Relaxed structures: MgZnO2

In MgZnO2, one Zn atom in 8 (site 1 of 2) was replaced by Al, Cu or Ga. All runs used one cell of 32 atoms, in which the atoms and the lattice relaxed.

Al substituting for Zn (site 1 of 2) in MgZnO2 (P3m1), 1 in 8, relaxed in PBE (VASP):
{"group": "P3m1", "cell": {"a": 6.587, "c": 10.456}, "sites": [["Al", "1a", 0, 0, 0.9915], ["Mg", "1a", 0, 0, 0.495], ["Mg", "1c", "2/3", "1/3", 0.7442], ["Mg", "3d", 0.0005, 0.5003, 0.4977], ["Mg", "3d", 0.1673, 0.3347, 0.7471], ["O", "1a", 0, 0, 0.3046], ["O", "1a", 0, 0, 0.8173], ["O", "1c", "2/3", "1/3", 0.0526], ["O", "1c", "2/3", "1/3", 0.5541], ["O", "3d", 0.0023, 0.5012, 0.3054], ["O", "3d", 0.152, 0.3041, 0.0434], ["O", "3d", 0.1653, 0.3307, 0.5573], ["O", "3d", 0.5003, 0.0006, 0.7989], ["Zn", "1c", "2/3", "1/3", 0.2464], ["Zn", "3d", 0.1666, 0.3332, 0.2444], ["Zn", "3d", 0.5015, 0.003, 0.9916]]}

Cu substituting for Zn (site 1 of 2) in MgZnO2 (P3m1), 1 in 8, spin-polarized, relaxed in PBE (VASP):
{"group": "P3m1", "cell": {"a": 6.587, "c": 10.442}, "sites": [["Cu", "1a", 0, 0, 0.9911], ["Mg", "1a", 0, 0, 0.4991], ["Mg", "1c", "2/3", "1/3", 0.7457], ["Mg", "3d", 0.0001, 0.5001, 0.4974], ["Mg", "3d", 0.1666, 0.3333, 0.746], ["O", "1a", 0, 0, 0.307], ["O", "1a", 0, 0, 0.7959], ["O", "1c", "2/3", "1/3", 0.0516], ["O", "1c", "2/3", "1/3", 0.5545], ["O", "3d", 0.0001, 0.5001, 0.3055], ["O", "3d", 0.1668, 0.3336, 0.0515], ["O", "3d", 0.167, 0.3341, 0.5546], ["O", "3d", 0.5, 0.0001, 0.7994], ["Zn", "1c", "2/3", "1/3", 0.2452], ["Zn", "3d", 0.1661, 0.3323, 0.2449], ["Zn", "3d", 0.5002, 0.0003, 0.9918]]}

Ga substituting for Zn (site 1 of 2) in MgZnO2 (P3m1), 1 in 8, relaxed in PBE (VASP):
{"group": "P3m1", "cell": {"a": 6.603, "c": 10.498}, "sites": [["Ga", "1a", 0, 0, 0.9935], ["Mg", "1a", 0, 0, 0.4954], ["Mg", "1c", "2/3", "1/3", 0.7439], ["Mg", "3d", 0.1678, 0.3356, 0.7452], ["Mg", "3d", 0.5001, 0.0002, 0.4976], ["O", "1a", 0, 0, 0.3051], ["O", "1a", 0, 0, 0.8093], ["O", "1c", "2/3", "1/3", 0.0521], ["O", "1c", "2/3", "1/3", 0.5544], ["O", "3d", 0.0008, 0.5004, 0.3063], ["O", "3d", 0.1599, 0.3198, 0.0477], ["O", "3d", 0.1658, 0.3316, 0.556], ["O", "3d", 0.5002, 0.0005, 0.7981], ["Zn", "1c", "2/3", "1/3", 0.2456], ["Zn", "3d", 0.1671, 0.3342, 0.2467], ["Zn", "3d", 0.5019, 0.0038, 0.9903]]}
